Relaxed structures: Zr4C2TeSe

Films of Zr4C2TeSe with (11-20) faces were cut to different thicknesses. Each has the bulk's composition, and bare surfaces. Indices refer to the conventional cell of the ordered crystal (P-6m2). The in-plane lattice was held at the bulk's, and all atoms relaxed.

The (11-20) surface of Zr4C2TeSe (P-6m2), 3.5 Å film, relaxed in r2SCAN:
16
Lattice="12.9251 0 0 0 6.1002 0 0 0 14.7368" pbc="T T F"
Te 0 2.157 5.513
Se 6.463 1.919 5.829
C 3.255 5.083 6.936
C 9.67 5.083 6.936
Zr 1.751 0.542 7.296
Zr 11.174 0.542 7.296
Zr 4.766 3.521 7.295
Zr 8.159 3.521 7.295
Zr 4.766 0.471 7.442
Zr 8.159 0.471 7.442
Zr 1.751 3.592 7.441
Zr 11.174 3.592 7.441
C 3.255 2.032 7.8
C 9.67 2.032 7.8
Se 6.463 4.969 8.908
Te 0 5.207 9.224

The (11-20) surface of Zr4C2TeSe (P-6m2), 3.5 Å film, relaxed in PBEsol:
16
Lattice="12.8503 0 0 0 6.0168 0 0 0 14.7368" pbc="T T F"
Te 0 2.244 5.522
Se 6.425 1.787 5.829
C 3.236 5.012 6.934
C 9.614 5.012 6.934
Zr 1.734 0.562 7.233
Zr 11.116 0.562 7.233
Zr 4.744 3.442 7.232
Zr 8.106 3.442 7.232
Zr 4.744 0.433 7.505
Zr 8.106 0.433 7.505
Zr 1.734 3.57 7.503
Zr 11.116 3.57 7.503
C 3.236 2.003 7.802
C 9.614 2.003 7.802
Se 6.425 4.795 8.907
Te 0 5.253 9.215

The (11-20) surface of Zr4C2TeSe (P-6m2), 5.2 Å film, relaxed in r2SCAN:
24
Lattice="12.9251 0 0 0 6.1002 0 0 0 16.4736" pbc="T T F"
Te 0 2.869 5.882
Se 6.463 1.246 6.144
Zr 2.194 0.844 6.632
Zr 10.731 0.844 6.632
Zr 4.483 3.198 6.66
Zr 8.442 3.198 6.66
C 3.337 5.08 6.686
C 9.588 5.08 6.686
Zr 4.639 0.055 8.237
Zr 8.286 0.055 8.237
C 3.313 2.026 8.237
C 9.612 2.026 8.237
Zr 2.024 4.016 8.237
Zr 10.901 4.016 8.237
Se 6.463 4.106 8.237
Te 0 6.085 8.237
Zr 2.194 0.844 9.841
Zr 10.731 0.844 9.841
Zr 4.483 3.198 9.813
Zr 8.442 3.198 9.813
C 3.337 5.08 9.787
C 9.588 5.08 9.787
Se 6.463 1.246 10.33
Te 0 2.869 10.591

The (11-20) surface of Zr4C2TeSe (P-6m2), 5.2 Å film, relaxed in PBEsol:
24
Lattice="12.8503 0 0 0 6.0168 0 0 0 16.4736" pbc="T T F"
Te 0 2.872 5.977
Se 6.425 1.194 6.203
Zr 2.185 0.852 6.64
Zr 10.666 0.852 6.64
Zr 4.46 3.134 6.667
Zr 8.391 3.134 6.667
C 3.316 5.009 6.697
C 9.535 5.009 6.697
Te 0 0.018 8.237
Zr 4.62 0.051 8.237
Zr 8.23 0.051 8.237
C 3.298 1.999 8.237
C 9.552 1.999 8.237
Zr 2.007 3.959 8.237
Se 6.425 4.019 8.237
Zr 10.844 3.959 8.237
Zr 2.185 0.852 9.834
Zr 10.666 0.852 9.834
Zr 4.46 3.134 9.807
Zr 8.391 3.134 9.807
C 3.316 5.009 9.776
C 9.535 5.009 9.776
Se 6.425 1.194 10.271
Te 0 2.872 10.497

The (11-20) surface of Zr4C2TeSe (P-6m2), 6.9 Å film, relaxed in r2SCAN:
32
Lattice="12.9251 0 0 0 6.1002 0 0 0 18.2103" pbc="T T F"
Te 0 2.84 5.826
Se 6.463 1.251 6.141
Zr 2.194 0.868 6.605
Zr 10.731 0.868 6.605
Zr 4.483 3.176 6.647
Zr 8.442 3.176 6.647
C 3.346 5.081 6.698
C 9.579 5.081 6.698
Zr 4.566 0.037 8.242
Zr 8.359 0.037 8.242
C 3.324 2.031 8.206
C 9.601 2.031 8.206
Zr 2.103 4.039 8.243
Zr 10.823 4.039 8.243
Se 6.463 4.115 8.204
Te 0 6.063 8.172
Zr 2.103 0.989 9.968
Zr 10.823 0.989 9.968
Se 6.463 1.065 10.006
Te 0 3.013 10.038
Zr 4.566 3.087 9.968
Zr 8.359 3.087 9.968
C 3.324 5.081 10.004
C 9.601 5.081 10.004
C 3.346 2.031 11.512
C 9.579 2.031 11.512
Zr 4.483 0.126 11.563
Zr 8.442 0.126 11.563
Zr 2.194 3.918 11.605
Zr 10.731 3.918 11.605
Se 6.463 4.301 12.069
Te 0 5.89 12.385

The (11-20) surface of Zr4C2TeSe (P-6m2), 6.9 Å film, relaxed in PBEsol:
32
Lattice="12.8503 0 0 0 6.0168 0 0 0 18.2103" pbc="T T F"
Te 0 2.859 5.963
Se 6.425 1.191 6.225
Zr 2.167 0.861 6.651
Zr 10.683 0.861 6.651
Zr 4.481 3.127 6.693
Zr 8.37 3.127 6.693
C 3.325 5.01 6.713
C 9.525 5.01 6.713
Zr 4.554 0.039 8.246
Zr 8.296 0.039 8.246
C 3.305 2.002 8.223
C 9.545 2.002 8.223
Zr 2.081 3.977 8.243
Zr 10.769 3.977 8.243
Se 6.425 4.053 8.223
Te 0 5.988 8.195
Zr 2.081 0.969 9.968
Se 6.425 1.044 9.988
Zr 10.769 0.969 9.968
Te 0 2.98 10.015
Zr 4.554 3.047 9.964
Zr 8.296 3.047 9.964
C 3.305 5.01 9.988
C 9.545 5.01 9.988
Zr 4.481 0.119 11.517
Zr 8.37 0.119 11.517
C 3.325 2.002 11.497
C 9.525 2.002 11.497
Zr 2.167 3.869 11.559
Zr 10.683 3.869 11.559
Se 6.425 4.199 11.985
Te 0 5.868 12.248

The (11-20) surface of Zr4C2TeSe (P-6m2), 8.7 Å film, relaxed in r2SCAN:
40
Lattice="12.9251 0 0 0 6.1002 0 0 0 19.9471" pbc="T T F"
Te 0 2.86 5.815
Se 6.463 1.215 6.156
Zr 2.206 0.891 6.593
Zr 10.72 0.891 6.593
Zr 4.484 3.161 6.649
Zr 8.441 3.161 6.649
C 3.351 5.082 6.721
C 9.574 5.082 6.721
Te 0 6.081 8.124
Zr 4.584 0.032 8.218
Zr 8.341 0.032 8.218
C 3.325 2.029 8.206
C 9.601 2.029 8.206
Zr 2.09 4.045 8.212
Zr 10.835 4.045 8.212
Se 6.463 4.092 8.2
Zr 2.158 1.008 9.974
Zr 10.767 1.008 9.974
Se 6.463 1.077 9.974
Te 0 3.002 9.974
Zr 4.513 3.06 9.974
Zr 8.412 3.06 9.974
C 3.332 5.086 9.974
C 9.593 5.086 9.974
Zr 4.584 0.032 11.729
Zr 8.341 0.032 11.729
C 3.325 2.029 11.742
C 9.601 2.029 11.742
Zr 2.09 4.045 11.735
Zr 10.835 4.045 11.735
Se 6.463 4.092 11.747
Te 0 6.081 11.823
C 3.351 5.082 13.226
C 9.574 5.082 13.226
Zr 4.484 3.161 13.299
Zr 8.441 3.161 13.299
Zr 2.206 0.891 13.354
Zr 10.72 0.891 13.354
Se 6.463 1.215 13.792
Te 0 2.86 14.132

The (11-20) surface of Zr4C2TeSe (P-6m2), 8.7 Å film, relaxed in PBEsol:
40
Lattice="12.8503 0 0 0 6.0168 0 0 0 19.9471" pbc="T T F"
Te 0 2.86 5.941
Se 6.425 1.174 6.224
Zr 2.181 0.879 6.643
Zr 10.669 0.879 6.643
Zr 4.479 3.115 6.701
Zr 8.371 3.115 6.701
C 3.33 5.013 6.739
C 9.52 5.013 6.739
Zr 4.567 0.031 8.241
Zr 8.284 0.031 8.241
C 3.305 2.001 8.231
C 9.545 2.001 8.231
Zr 2.071 3.985 8.231
Se 6.425 4.032 8.236
Zr 10.779 3.985 8.231
Te 0 6.004 8.162
Zr 2.139 0.988 9.974
Zr 10.712 0.988 9.974
Se 6.425 1.06 9.974
Te 0 2.965 9.974
Zr 4.496 3.022 9.974
Zr 8.355 3.022 9.974
C 3.31 5.014 9.974
C 9.54 5.014 9.974
Zr 4.567 0.031 11.706
Zr 8.284 0.031 11.706
C 3.305 2.001 11.716
C 9.545 2.001 11.716
Zr 2.071 3.985 11.717
Se 6.425 4.032 11.711
Zr 10.779 3.985 11.717
Te 0 6.004 11.785
Zr 4.479 3.115 13.246
Zr 8.371 3.115 13.246
C 3.33 5.013 13.208
C 9.52 5.013 13.208
Zr 2.181 0.879 13.304
Zr 10.669 0.879 13.304
Se 6.425 1.174 13.723
Te 0 2.86 14.006
